Magnetic moments of Zr2MnAs2 (P63/mmc)

The starting structure is that of Zr2NiAs2 (P63/mmc), with Ni replaced by Mn.

VASP relaxed the atoms and the lattice in PBE, with PBE PAW potentials (Mn_pv, As, Zr_sv), a 520 eV cutoff, Gaussian smearing of 0.1 eV and 8×8×2 k-points along the computed cell's own vectors. The spins are collinear and spin–orbit coupling is left out, so no moment has an orbital part. An atom's moment is the part within a sphere round it, so the atoms' moments needn't add up to the cell's. In a test, such moments on V to Ni lay typically 0.2 to 0.4 μB from measured ordered moments. In a test, a search of spin orders like the one below ended with antiparallel spins for three in four known antiferromagnets, and with parallel ones for seven in eight ferromagnets.

Computing times, on virtual CPUs of a shared server
Method | k-points | Work | Runs | Total CPU time
PBE (VASP) | 8×8×2 | 1 cell of 10 atoms, relaxed | 7 | 3.1 h
A total includes any relaxation, mostly from another method's geometry, and further runs for band edges, spin states, other properties or references, whose cells and meshes can differ.

A machine-learned potential finds that the relaxed structure, once disturbed, distorts and gains about 48 meV per atom or more. The PBE formation energy is against the pure elements, each relaxed by the same method, and has no fitted corrections. In a test on known compounds, such values lay typically 0.05 eV per atom from measured enthalpies, and over 0.18 in one case of ten. It doesn't show whether the crystal is stable against other compounds.

The crystal is hexagonal, P63/mmc (No. 194), with a = 4.121 Å, c = 12.051 Å. These and the sites are of the conventional cell, and the computed one has 10 atoms.

Element | Site | Position | Spin moment in PBE (μB)
Mn | 2b | 0, 0, 1/4 | 1.00
As | 2c | 1/3, 2/3, 1/4 | 0.01
As | 2a | 0, 0, 0 | 0.00
Zr | 4f | 2/3, 1/3, 0.1169 | −0.05

Property | Method and value
Net spin moment of the 10-atom cell | PBE gives 1.89 μB
Formation energy | PBE gives −0.776 eV/atom
Volume | PBE gives 17.72 Å³ per atom

In PBE the state given has parallel spins, and no gap or one of under 0.1 eV. Its spins started with sizes of 4 μB on Mn. The crystal was first relaxed from a start with parallel spins, and two other patterns of signs were then tried at that geometry. The first state is the one given. The nearest other had antiparallel spins that cancel, and lay 4 meV per atom of Mn above it. So small a difference leaves the true order open. The relaxation kept the symmetry of the atoms and their starting spins. Any distortions of under 0.02 Å were then averaged out.